Relaxed structures: GaP

The crystal structure of GaP was changed from zinc blende to WC type, NiAs type or wurtzite. The composition was held, and the atoms and the lattice relaxed within each structure's symmetry.

GaP (F-43m), relaxed in MS-B86bl (VASP):
{"group": "F-43m", "cell": {"a": 5.475}, "sites": [["Ga", "4a", 0, 0, 0], ["P", "4c", 0.25, 0.25, 0.25]]}

GaP (F-43m), relaxed in optB88-vdW (CP2K):
{"group": "F-43m", "cell": {"a": 5.522}, "sites": [["Ga", "4a", 0, 0, 0], ["P", "4c", 0.25, 0.25, 0.25]]}

GaP (P-6m2), unstable to distortion according to a learned potential, relaxed in LDA (GPAW):
{"group": "P-6m2", "cell": {"a": 3.536, "c": 3.115}, "sites": [["Ga", "1a", 0, 0, 0], ["P", "1d", "1/3", "2/3", 0.5]]}

GaP (P-6m2), unstable to distortion according to a learned potential, relaxed in MS-B86bl (VASP):
{"group": "P-6m2", "cell": {"a": 3.582, "c": 3.124}, "sites": [["Ga", "1a", 0, 0, 0], ["P", "1d", "1/3", "2/3", 0.5]]}

GaP (P-6m2), unstable to distortion according to a learned potential, relaxed in rSCAN (GPAW):
{"group": "P-6m2", "cell": {"a": 3.598, "c": 3.11}, "sites": [["Ga", "1a", 0, 0, 0], ["P", "1d", "1/3", "2/3", 0.5]]}

GaP (P-6m2), unstable to distortion according to a learned potential, relaxed in optB88-vdW (CP2K):
{"group": "P-6m2", "cell": {"a": 3.65, "c": 3.194}, "sites": [["Ga", "1a", 0, 0, 0], ["P", "1d", "1/3", "2/3", 0.5]]}

GaP (P63/mmc), relaxed in r2SCAN (our DFT code):
{"group": "P6_3/mmc", "cell": {"a": 3.595, "c": 6.042}, "sites": [["Ga", "2a", 0, 0, 0], ["P", "2c", "1/3", "2/3", 0.25]]}

GaP (P63/mmc), relaxed in LDA (GPAW):
{"group": "P6_3/mmc", "cell": {"a": 3.545, "c": 6.062}, "sites": [["Ga", "2a", 0, 0, 0], ["P", "2c", "1/3", "2/3", 0.25]]}

GaP (P63/mmc), relaxed in MS-B86bl (VASP):
{"group": "P6_3/mmc", "cell": {"a": 3.574, "c": 6.077}, "sites": [["Ga", "2a", 0, 0, 0], ["P", "2c", "1/3", "2/3", 0.25]]}

GaP (P63/mmc), relaxed in rSCAN (GPAW):
{"group": "P6_3/mmc", "cell": {"a": 3.6, "c": 6.035}, "sites": [["Ga", "2a", 0, 0, 0], ["P", "2c", "1/3", "2/3", 0.25]]}

GaP (P63/mmc), relaxed in optB88-vdW (CP2K):
{"group": "P6_3/mmc", "cell": {"a": 3.643, "c": 6.218}, "sites": [["Ga", "2a", 0, 0, 0], ["P", "2c", "1/3", "2/3", 0.25]]}

GaP (P63mc), relaxed in optB88-vdW (CP2K):
{"group": "P6_3mc", "cell": {"a": 3.893, "c": 6.418}, "sites": [["Ga", "2b", "1/3", "2/3", 0.0008], ["P", "2b", "1/3", "2/3", 0.3752]]}
